RuCrIr6 (P4/mmm)

RuCrIr6 was built from RuFeIr6 (P4/mmm) by replacing Fe by Cr.

How was it computed?
PBEsol: plane-wave DFT (VASP), gave the structure
PET-OMat-S: machine-learned potential, relaxed for itself
r2SCAN: meta-GGA DFT (VASP), at the PBEsol geometry

Computing times, on virtual CPUs of a shared Intel Xeon server
Method | k-points | One run
PBEsol (VASP) | 6×6×6 | not given
r2SCAN (VASP) | 6×6×6 | not given
PET-OMat-S | n/a | under 1 s on 1 CPU
PBEsol+DMFT (w2dynamics) | 12×12×6 | 14 min on 8 CPUs
One run is the wall time to compute the 16-atom cell from scratch, at fixed geometry with those k-points, plus any analysis of its bands, orbitals and charges, which differs between methods. DMFT's k-points and times are for primitive cells, which can have fewer atoms, and one run covers its bands and all the iterations of its loop.

The density of states is a broadened average over interpolated bands, and can be 20% or more from the value at the Fermi level itself. Bulk RuCrIr6 was computed with one antiparallel order, which can lower its symmetry. At its relaxed geometry under PBEsol, the parallel order ends about 45 meV per magnetic atom lower, so the moment, gap and stability given are not the ground state's.

Where are the atoms?
The crystal is tetragonal (P4/mmm). Its 16-atom cell in POSCAR format:
RuCrIr6
1.0
-3.7963 -3.7963 0
-3.7963 3.7963 0
-3.7963 0 -7.5947
Cr Ru Ir
2 2 12
Direct
0 0 0
0.5 0.5 0
0.25 0.25 0.5
0.75 0.75 0.5
0.5 0 0
0.75 0.25 0.5
0.8737 0.3737 0.7525
0.1263 0.6263 0.2475
0.8737 0.8737 0.7525
0.1263 0.1263 0.2475
0 0.5 0
0.25 0.75 0.5
0.3737 0.8737 0.7525
0.6263 0.1263 0.2475
0.3737 0.3737 0.7525
0.6263 0.6263 0.2475

What is known of its stability?
At 0 K, PET-OMat-S finds no imaginary vibration in a supercell of 64 atoms.

What does the calculation predict?
Property | Method and value
Formation energy (eV/atom) | PBEsol gives −0.103, PET-OMat-S gives −0.111
Volume per atom (Å³) | PBEsol gives 13.68, PET-OMat-S gives 14.12
Bulk modulus (GPa) | PET-OMat-S gives 318
Density of states within 0.4 eV of E_F (states/eV per atom) | PBEsol gives 0.95, r2SCAN gives 0.84

It has no band gap in PBEsol, and the states at the Fermi level are mainly Ir d and Cr d. Dynamical mean-field theory (PBEsol+DMFT in w2dynamics; U = 4.5 eV and J = 0.7 eV on Cr d; U = 4.7 eV and J = 0.62 eV on Ru d) describes the paramagnet at 600 K. Such results depend on U and J. The paramagnet is a Fermi liquid. It has a mass enhancement of 1.3 and unscreened d moments of up to 0.9 μB.